Relaxed structures: La3Cu8Zn

One point defect at a time was put into La3Cu8Zn: La-on-Cu antisite (next to 6 Cu and 6 La); Cu vacancy (next to 6 Cu, 5 La and 1 Zn); Zn-on-Cu antisite (next to 6 Cu, 5 La and 1 Zn). The perfect cell has 36 atoms. Its lattice was held, and the atoms relaxed.

A neutral La-on-Cu antisite (next to 6 Cu and 6 La) in La3Cu8Zn (P3m1), 36-atom cell, relaxed in r2SCAN:
{"group": "P31m", "cell": {"a": 9.11, "c": 8.58}, "sites": [["Cu", "1a", 0, 0, 0.9727], ["Cu", "2b", "1/3", "2/3", 0.4609], ["Cu", "2b", "1/3", "2/3", 0.9565], ["Cu", "3c", 0, 0.159, 0.722], ["Cu", "3c", 0, 0.775, 0.1581], ["Cu", "6d", 0.1716, 0.5081, 0.7187], ["Cu", "6d", 0.1722, 0.6543, 0.2105], ["La", "1a", 0, 0, 0.3703], ["La", "3c", 0, 0.3312, 0.4033], ["La", "3c", 0, 0.3352, 0.005], ["La", "3c", 0, 0.6623, 0.5415], ["Zn", "3c", 0, 0.6603, 0.8942]]}

A neutral La-on-Cu antisite (next to 6 Cu and 6 La) in La3Cu8Zn (P3m1), 36-atom cell, relaxed in PBEsol:
{"group": "P31m", "cell": {"a": 8.973, "c": 8.531}, "sites": [["Cu", "1a", 0, 0, 0.9681], ["Cu", "2b", "1/3", "2/3", 0.4619], ["Cu", "2b", "1/3", "2/3", 0.9567], ["Cu", "3c", 0, 0.1621, 0.7235], ["Cu", "3c", 0, 0.7847, 0.1574], ["Cu", "6d", 0.1695, 0.507, 0.7185], ["Cu", "6d", 0.1711, 0.6571, 0.2102], ["La", "1a", 0, 0, 0.3812], ["La", "3c", 0, 0.3349, 0.4047], ["La", "3c", 0, 0.3383, 0.0074], ["La", "3c", 0, 0.6666, 0.5382], ["Zn", "3c", 0, 0.665, 0.891]]}

A neutral Cu vacancy (next to 6 Cu, 5 La and 1 Zn) in La3Cu8Zn (P3m1), 36-atom cell, relaxed in r2SCAN:
35
Lattice="0 0 -8.5796 -7.8894 -4.555 0 -7.8894 4.555 0" pbc="T T T"
La -10.442 0.164 -8.527
La -7.993 4.406 -8.527
Cu -6.646 -2.36 -6.889
Cu -9.227 -2.279 -6.871
Cu -4.097 -2.254 -6.9
Cu -11.799 -2.174 -6.889
Cu -7.813 -0.064 -6.902
Cu -13.159 0.02 -6.871
Cu -2.727 0.12 -6.9
Cu -6.481 2.243 -6.902
La -5.323 0.037 -5.204
La -10.351 0.184 -5.211
La -7.964 4.317 -5.211
Cu -5.315 -3.067 -4.762
Cu -10.521 -2.973 -4.762
Cu -7.793 1.463 -4.648
La -2.721 -1.466 -4.022
La -7.915 -1.655 -3.913
La -13.043 -1.428 -3.913
Cu -5.285 -1.62 -2.488
Cu -9.13 0.811 -2.457
Cu -6.574 0.759 -2.523
Cu -3.869 0.832 -2.488
Cu -7.897 2.946 -2.457
Cu -10.472 -1.498 -2.444
Cu -14.458 0.708 -2.444
Cu -1.387 0.721 -2.436
Cu -11.837 0.841 -2.436
Zn -2.771 -1.437 -0.976
Zn -7.922 -1.65 -0.645
Zn -13.052 -1.425 -0.645
Cu -10.516 -2.928 -0.432
Cu -7.733 1.428 -0.433
Cu -13.242 1.462 -0.432
La -5.234 -0.015 -0.049

A neutral Cu vacancy (next to 6 Cu, 5 La and 1 Zn) in La3Cu8Zn (P3m1), 36-atom cell, relaxed in PBEsol:
35
Lattice="0 0 -8.531 -7.7712 -4.4867 0 -7.7712 4.4867 0" pbc="T T T"
La -10.296 0.143 -8.458
La -7.862 4.358 -8.458
Cu -4.004 -2.208 -6.858
Cu -2.681 0.085 -6.858
Cu -6.543 -2.317 -6.846
Cu -9.084 -2.239 -6.83
Cu -11.626 -2.148 -6.846
Cu -12.964 0.013 -6.83
Cu -7.702 -0.04 -6.847
Cu -6.406 2.203 -6.847
La -5.218 0.021 -5.155
La -10.208 0.183 -5.179
La -7.852 4.262 -5.179
Cu -10.359 -2.935 -4.715
Cu -12.999 1.465 -4.715
Cu -7.679 1.442 -4.617
La -2.663 -1.454 -3.999
La -7.79 -1.612 -3.938
La -12.861 -1.421 -3.938
Cu -5.203 -1.571 -2.462
Cu -6.467 0.743 -2.491
Cu -3.831 0.805 -2.462
Cu -10.321 -1.474 -2.433
Cu -14.246 0.702 -2.433
Cu -1.345 0.718 -2.423
Cu -11.656 0.805 -2.423
Cu -9.006 0.782 -2.434
Cu -7.771 2.921 -2.434
Zn -2.721 -1.42 -0.971
Zn -7.805 -1.609 -0.729
Zn -12.871 -1.41 -0.729
Cu -5.258 -3.036 -0.423
Cu -10.361 -2.902 -0.423
Cu -7.644 1.422 -0.42
La -5.168 -0.007 -0.017

A neutral Zn-on-Cu antisite (next to 6 Cu, 5 La and 1 Zn) in La3Cu8Zn (P3m1), 36-atom cell, relaxed in r2SCAN:
36
Lattice="0 0 -8.5796 -7.8894 -4.555 0 -7.8894 4.555 0" pbc="T T T"
La -5.251 -0.005 -8.563
Cu -9.203 -2.271 -6.906
Cu -6.555 -2.267 -6.898
Cu -13.154 -0.004 -6.906
Cu -7.9 -0.007 -6.885
Cu -2.609 0.019 -6.886
Cu -11.84 2.25 -6.886
Zn -9.184 2.266 -6.877
Cu -6.573 2.29 -6.885
Cu -3.944 2.255 -6.898
La -7.84 -4.458 -5.181
La -10.579 -0.091 -5.181
La -5.241 -0.01 -5.181
Cu -13.128 1.524 -4.756
Cu -7.895 1.522 -4.756
Cu -2.624 1.497 -4.756
La -10.491 3.02 -3.963
La -7.876 -1.458 -3.9
La -5.305 2.995 -3.9
Cu -9.252 -3.757 -2.494
Cu -6.511 -3.74 -2.475
Cu -10.536 -1.601 -2.475
Cu -5.221 -1.571 -2.465
Cu -11.892 0.781 -2.494
Cu -9.168 0.804 -2.472
Cu -3.88 0.752 -2.465
Cu -7.91 2.983 -2.472
Cu -6.623 0.787 -2.439
Zn -2.644 -1.51 -0.786
Zn -7.89 -1.477 -0.683
Zn -5.296 3.017 -0.683
Cu -5.257 -3.033 -0.427
Cu -7.894 1.521 -0.428
Cu -2.632 1.514 -0.427
La -7.895 -4.527 -0.038
La -10.546 -0.009 -0.038

A neutral Zn-on-Cu antisite (next to 6 Cu, 5 La and 1 Zn) in La3Cu8Zn (P3m1), 36-atom cell, relaxed in PBEsol:
36
Lattice="0 0 -8.531 -7.7712 -4.4867 0 -7.7712 4.4867 0" pbc="T T T"
La -5.177 -0.002 -8.494
Cu -9.066 -2.239 -6.856
Cu -6.461 -2.233 -6.85
Cu -12.956 -0.003 -6.856
Cu -3.887 2.225 -6.85
Cu -7.78 -0.011 -6.841
Cu -2.571 0.011 -6.838
Cu -11.657 2.221 -6.838
Zn -9.05 2.234 -6.826
Cu -6.471 2.256 -6.841
La -7.729 -4.396 -5.136
La -10.419 -0.082 -5.136
La -5.158 -0.013 -5.146
Cu -12.933 1.501 -4.704
Cu -7.778 1.499 -4.704
Cu -2.586 1.476 -4.704
La -10.337 2.977 -3.955
La -7.761 -1.441 -3.931
La -5.223 2.955 -3.931
Cu -9.095 -3.703 -2.466
Cu -6.433 -3.697 -2.452
Cu -10.376 -1.554 -2.452
Cu -11.702 0.755 -2.466
Cu -5.157 -1.533 -2.446
Cu -3.841 0.746 -2.446
Cu -9.041 0.775 -2.447
Cu -6.509 0.767 -2.426
Cu -7.782 2.956 -2.447
Zn -7.771 -1.458 -0.778
Zn -2.6 -1.49 -0.826
Zn -5.214 2.972 -0.778
Cu -5.172 -2.984 -0.418
Cu -7.78 1.501 -0.418
Cu -2.593 1.485 -0.418
La -7.769 -4.456 -0.006
La -10.387 -0.017 -0.006
